Trigonal Sr3HfAl2O9 from first principles

The starting structure is a calculated one from the Alexandria database (agm004674389).

Structure relaxed by r2SCAN in our DFT code. Relaxed separately: PBEsol (our DFT code), the machine-learned potential MACE-MPA-0 and the hybrid HSE06 (our DFT code).

Computing times, on virtual CPUs of a shared AMD EPYC server
Method | k-points | One run
r2SCAN (our DFT code) | 6×6×4 | 35 s on 1 CPU
r2SCAN (VASP) | 6×6×4 | not given
PBEsol (our DFT code) | 6×6×4 | 22 s on 1 CPU
mBEEF (VASP) | 6×6×4 | not given
r2SCAN (our DFT code, second run) | 6×6×4 | 33 s on 1 CPU
HSE06 (our DFT code) | 6×6×4 | 76 s on 4 CPUs
MACE-MPA-0 | n/a | under 1 s on 1 CPU
One run is the wall time to compute the 15-atom cell from scratch, at fixed geometry with those k-points, plus any analysis of its bands, orbitals and charges, which differs between methods.

HSE06 tends to make a metal's bands too wide and its moments too large, so a GGA is often nearer to measurement. The density of states is a broadened average over interpolated bands, and can be 20% or more from the value at the Fermi level itself.

Formation energy (eV/atom): r2SCAN gives −3.101, PBEsol gives −2.926, MACE-MPA-0 gives −3.024, HSE06 gives −2.811
Bulk modulus (GPa): PBEsol gives 161, MACE-MPA-0 gives 153, HSE06 gives 163
Density of states within 0.4 eV of E_F (states/eV per atom): r2SCAN gives 0.56, PBEsol gives 0.58, HSE06 gives 0.40
Shear modulus (GPa): PBEsol gives 89, MACE-MPA-0 gives 69, HSE06 gives 86

At 0 K, PBEsol finds no imaginary vibration at the zone centre.

data_Sr3HfAl2O9
_symmetry_space_group_name_H-M 'P-3m1'
_symmetry_Int_Tables_number 164
_cell_length_a 5.511
_cell_length_b 5.511
_cell_length_c 6.784
_cell_angle_alpha 90
_cell_angle_beta 90
_cell_angle_gamma 120
loop_
_atom_site_label
_atom_site_fract_x
_atom_site_fract_y
_atom_site_fract_z
O1 0 0.5 0
O2 0.3471 0.1736 0.322
Al1 0.6667 0.3333 0.1598
Sr1 0 0 0
Sr2 0.3333 0.6667 0.322
Hf1 0 0 0.5